Relaxed structures: Ti8C5

In Ti8C5, one Ti atom in 16 (3-fold site) was replaced by Gd or Er. All runs used one cell of 26 atoms, in which the atoms and the lattice relaxed.

Ti8C5 (R-3m), relaxed in PBEsol (our DFT code):
{"group": "R-3m", "cell": {"a": 6.075, "c": 14.729}, "sites": [["C", "3a", 0, 0, 0], ["C", "3b", 0, 0, 0.5], ["C", "9d", 0, 0.5, 0.5], ["Ti", "6c", 0, 0, 0.2447], ["Ti", "18h", 0.0089, 0.5044, 0.7542]]}

Ti8C5 (R-3m), relaxed in BEEF-vdW (VASP):
{"group": "R-3m", "cell": {"a": 6.133, "c": 14.858}, "sites": [["C", "3a", 0, 0, 0], ["C", "3b", 0, 0, 0.5], ["C", "9d", 0, 0.5, 0.5], ["Ti", "6c", 0, 0, 0.2448], ["Ti", "18h", 0.0087, 0.5044, 0.7541]]}

Gd substituting for Ti (3-fold site) in Ti8C5 (R-3m), 1 in 16, spin-polarized, relaxed in PBEsol (our DFT code):
{"group": "R3m", "cell": {"a": 6.137, "c": 29.753}, "sites": [["C", "3a", 0, 0, 0.0001], ["C", "3a", 0, 0, 0.2507], ["C", "3a", 0, 0, 0.5007], ["C", "3a", 0, 0, 0.7511], ["C", "9b", 0.0003, 0.5002, 0.7489], ["C", "9b", 0.0095, 0.5047, 0.2527], ["Gd", "3a", 0, 0, 0.8679], ["Ti", "3a", 0, 0, 0.122], ["Ti", "3a", 0, 0, 0.3763], ["Ti", "3a", 0, 0, 0.6254], ["Ti", "9b", 0.0114, 0.5057, 0.6235], ["Ti", "9b", 0.0183, 0.5092, 0.1203], ["Ti", "9b", 0.1714, 0.3429, 0.7105], ["Ti", "9b", 0.1735, 0.3471, 0.2126]]}

Gd substituting for Ti (3-fold site) in Ti8C5 (R-3m), 1 in 16, spin-polarized, relaxed in BEEF-vdW (VASP):
{"group": "R3m", "cell": {"a": 6.201, "c": 30.03}, "sites": [["C", "3a", 0, 0, 0.2488], ["C", "3a", 0, 0, 0.4993], ["C", "3a", 0, 0, 0.7494], ["C", "3a", 0, 0, 0.9999], ["C", "9b", 0.1669, 0.3338, 0.5845], ["C", "9b", 0.1718, 0.3435, 0.0804], ["Gd", "3a", 0, 0, 0.1323], ["Ti", "3a", 0, 0, 0.3744], ["Ti", "3a", 0, 0, 0.624], ["Ti", "3a", 0, 0, 0.8779], ["Ti", "9b", 0.0095, 0.5047, 0.6229], ["Ti", "9b", 0.014, 0.507, 0.1206], ["Ti", "9b", 0.1723, 0.3446, 0.7098], ["Ti", "9b", 0.1761, 0.3523, 0.2132]]}

Gd substituting for Ti (3-fold site) in Ti8C5 (R-3m), 1 in 16, spin-polarized, relaxed in r2SCAN (our DFT code):
{"group": "R3m", "cell": {"a": 6.189, "c": 29.99}, "sites": [["C", "3a", 0, 0, 0.2486], ["C", "3a", 0, 0, 0.4993], ["C", "3a", 0, 0, 0.7494], ["C", "3a", 0, 0, 0], ["C", "9b", 0.1667, 0.3334, 0.5844], ["C", "9b", 0.172, 0.3441, 0.0805], ["Gd", "3a", 0, 0, 0.1322], ["Ti", "3a", 0, 0, 0.3748], ["Ti", "3a", 0, 0, 0.6237], ["Ti", "3a", 0, 0, 0.8781], ["Ti", "9b", 0.0102, 0.5051, 0.6227], ["Ti", "9b", 0.0141, 0.5071, 0.1206], ["Ti", "9b", 0.1728, 0.3456, 0.71], ["Ti", "9b", 0.1763, 0.3525, 0.2132]]}

Gd substituting for Ti (3-fold site) in Ti8C5 (R-3m), 1 in 16, spin-polarized, relaxed in HSE06 (our DFT code):
{"group": "R3m", "cell": {"a": 6.154, "c": 29.886}, "sites": [["C", "3a", 0, 0, 0.2506], ["C", "3a", 0, 0, 0.5007], ["C", "3a", 0, 0, 0.751], ["C", "3a", 0, 0, 0.9999], ["C", "9b", 0.0001, 0.5001, 0.749], ["C", "9b", 0.0117, 0.5058, 0.253], ["Gd", "3a", 0, 0, 0.8681], ["Ti", "3a", 0, 0, 0.1217], ["Ti", "3a", 0, 0, 0.3765], ["Ti", "3a", 0, 0, 0.6252], ["Ti", "9b", 0.0125, 0.5062, 0.6233], ["Ti", "9b", 0.019, 0.5095, 0.12], ["Ti", "9b", 0.1719, 0.3438, 0.7107], ["Ti", "9b", 0.1737, 0.3474, 0.2128]]}
